Relaxed structures: Ti4AuAsO2

In Ti4AuAsO2, every Ti atom was replaced by V, Zr or Hf. Each began in the structure of Ti4AuAsO2, and the atoms and the lattice relaxed within its symmetry.

Zr4AuAsO2 (P-6m2), relaxed in PBEsol (Quantum ESPRESSO):
{"group": "P-6m2", "cell": {"a": 3.402, "c": 12.61}, "sites": [["As", "1b", 0, 0, 0.5], ["Au", "1e", "2/3", "1/3", 0], ["O", "2h", "1/3", "2/3", 0.2546], ["Zr", "2g", 0, 0, 0.1661], ["Zr", "2i", "2/3", "1/3", 0.3528]]}

Hf4AuAsO2 (P-6m2), unstable to distortion according to a learned potential, relaxed in PBEsol (Quantum ESPRESSO):
{"group": "P-6m2", "cell": {"a": 3.361, "c": 12.572}, "sites": [["As", "1b", 0, 0, 0.5], ["Au", "1e", "2/3", "1/3", 0], ["Hf", "2g", 0, 0, 0.1647], ["Hf", "2i", "2/3", "1/3", 0.3538], ["O", "2h", "1/3", "2/3", 0.2541]]}

V4AuAsO2 (P-6m2), held on the lattice of Ti4AuAsO2, relaxed in r2SCAN (VASP):
{"group": "P-6m2", "cell": {"a": 3.191, "c": 12.074}, "sites": [["As", "1b", 0, 0, 0.5], ["Au", "1e", "2/3", "1/3", 0], ["O", "2h", "1/3", "2/3", 0.261], ["V", "2g", 0, 0, 0.1884], ["V", "2i", "2/3", "1/3", 0.3407]]}

V4AuAsO2 (P-6m2), held on the lattice of Ti4AuAsO2, relaxed in PBEsol (Quantum ESPRESSO):
{"group": "P-6m2", "cell": {"a": 3.145, "c": 12.081}, "sites": [["As", "1b", 0, 0, 0.5], ["Au", "1e", "2/3", "1/3", 0], ["O", "2h", "1/3", "2/3", 0.2582], ["V", "2g", 0, 0, 0.1857], ["V", "2i", "2/3", "1/3", 0.3418]]}
